Crystal record: AgAuGa2Te4 (P1)

AgAuGa2Te4 was modelled from AuGaTe2 (P1) by replacing 50% of the Au by Ag in an ordered pattern.

Method
We optimised the atoms and lattice with plane-wave PBEsol in our DFT code. For comparison we relaxed it with the hybrid HSE06 (our DFT code).

Computing times, on virtual CPUs of a shared Intel Xeon server
Method | k-points | One run
PBEsol (our DFT code) | 6×4×4 | 3.5 min on 1 CPU
HSE06 (our DFT code) | 4×2×2 | 4.2 min on 1 CPU
One run is the wall time to compute the 8-atom cell from scratch, at fixed geometry with those k-points, plus any analysis of its bands, orbitals and charges, which differs between methods. Semilocal runs correct the energies, forces and stresses of HSE06 (our DFT code) for a coarse k-mesh, and a single run's time leaves them out.

Spin-orbit coupling is left out of the properties listed below, though the crystal holds Te. The HSE06 k-mesh is coarse, which can put its gap about 0.1 eV off.

Structure
The crystal is triclinic, P1 (No. 1), with a = 4.344 Å, b = 7.266 Å, c = 8.113 Å, α = 115.2°, β = 101.5°, γ = 95.1°. Its sites are Ga (0.473, 0.037, 0.630), (0.737, 0.896, 0.176); Te (0.175, 0.648, 0.029), (0.532, 0.193, 0.993), (0.622, 0.651, 0.534), (0.939, 0.203, 0.521); Ag (0.960, 0.932, 0.917); Au (0.042, 0.694, 0.350).

Properties
Property | PBEsol | HSE06
Band gap (eV) | 0.04 | 1.26
Formation energy (eV/atom) | −0.134 | −0.245
Volume per atom (Å³) | 27.83 | 31.52
Bulk modulus (GPa) | 24 | n/a
Harmonic-mean electron mass (m_e) | n/a | 0.858
Harmonic-mean hole mass (m_e) | n/a | 0.63
Shear modulus (GPa) | 13 | n/a
Debye temperature from elasticity (K) | 146 | n/a

r2SCAN in our DFT code has no result, as its relaxation didn't settle in 14 steps. r2SCAN-L in the program VASP has no result, as its relaxation didn't settle in 14 steps.

Stability
At 0 K, PBEsol finds no imaginary vibration at the zone centre.